Relaxed structures: Zn5S2SeTe2

In Zn5S2SeTe2, every Zn atom was replaced by Cd or Hg. Each began in the structure of Zn5S2SeTe2, and the atoms and the lattice relaxed within its symmetry.

Zn5S2SeTe2 (I-4m2), relaxed in r2SCAN (our DFT code):
{"group": "I-4m2", "cell": {"a": 4.075, "c": 28.413}, "sites": [["S", "4f", 0, 0.5, 0.6578], ["Se", "2c", 0, 0.5, 0.25], ["Te", "4f", 0, 0.5, 0.0568], ["Zn", "2b", 0, 0, 0.5], ["Zn", "4e", 0, 0, 0.1138], ["Zn", "4e", 0, 0, 0.2986]]}

Zn5S2SeTe2 (I-4m2), relaxed in PBEsol (our DFT code):
{"group": "I-4m2", "cell": {"a": 4.046, "c": 28.241}, "sites": [["S", "4f", 0, 0.5, 0.6577], ["Se", "2c", 0, 0.5, 0.25], ["Te", "4f", 0, 0.5, 0.0567], ["Zn", "2b", 0, 0, 0.5], ["Zn", "4e", 0, 0, 0.1138], ["Zn", "4e", 0, 0, 0.2987]]}

Zn5S2SeTe2 (I-4m2), relaxed in AM05+U (VASP):
{"group": "I-4m2", "cell": {"a": 4.034, "c": 28.191}, "sites": [["S", "4f", 0, 0.5, 0.6578], ["Se", "2c", 0, 0.5, 0.25], ["Te", "4f", 0, 0.5, 0.0569], ["Zn", "2b", 0, 0, 0.5], ["Zn", "4e", 0, 0, 0.114], ["Zn", "4e", 0, 0, 0.2986]]}

Cd5S2SeTe2 (I-4m2), relaxed in r2SCAN (our DFT code):
{"group": "I-4m2", "cell": {"a": 4.408, "c": 30.623}, "sites": [["Cd", "2b", 0, 0, 0.5], ["Cd", "4e", 0, 0, 0.1135], ["Cd", "4e", 0, 0, 0.2985], ["S", "4f", 0, 0.5, 0.6577], ["Se", "2c", 0, 0.5, 0.25], ["Te", "4f", 0, 0.5, 0.0567]]}

Cd5S2SeTe2 (I-4m2), relaxed in PBEsol (our DFT code):
{"group": "I-4m2", "cell": {"a": 4.362, "c": 30.404}, "sites": [["Cd", "2b", 0, 0, 0.5], ["Cd", "4e", 0, 0, 0.1132], ["Cd", "4e", 0, 0, 0.2987], ["S", "4f", 0, 0.5, 0.6574], ["Se", "2c", 0, 0.5, 0.25], ["Te", "4f", 0, 0.5, 0.0566]]}

Cd5S2SeTe2 (I-4m2), relaxed in AM05+U (VASP):
{"group": "I-4m2", "cell": {"a": 4.382, "c": 30.633}, "sites": [["Cd", "2b", 0, 0, 0.5], ["Cd", "4e", 0, 0, 0.1128], ["Cd", "4e", 0, 0, 0.2987], ["S", "4f", 0, 0.5, 0.6572], ["Se", "2c", 0, 0.5, 0.25], ["Te", "4f", 0, 0.5, 0.0564]]}

Hg5S2SeTe2 (I-4m2), relaxed in PBEsol (our DFT code):
{"group": "I-4m2", "cell": {"a": 4.39, "c": 30.63}, "sites": [["Hg", "2b", 0, 0, 0.5], ["Hg", "4e", 0, 0, 0.1125], ["Hg", "4e", 0, 0, 0.2988], ["S", "4f", 0, 0.5, 0.657], ["Se", "2c", 0, 0.5, 0.25], ["Te", "4f", 0, 0.5, 0.0562]]}
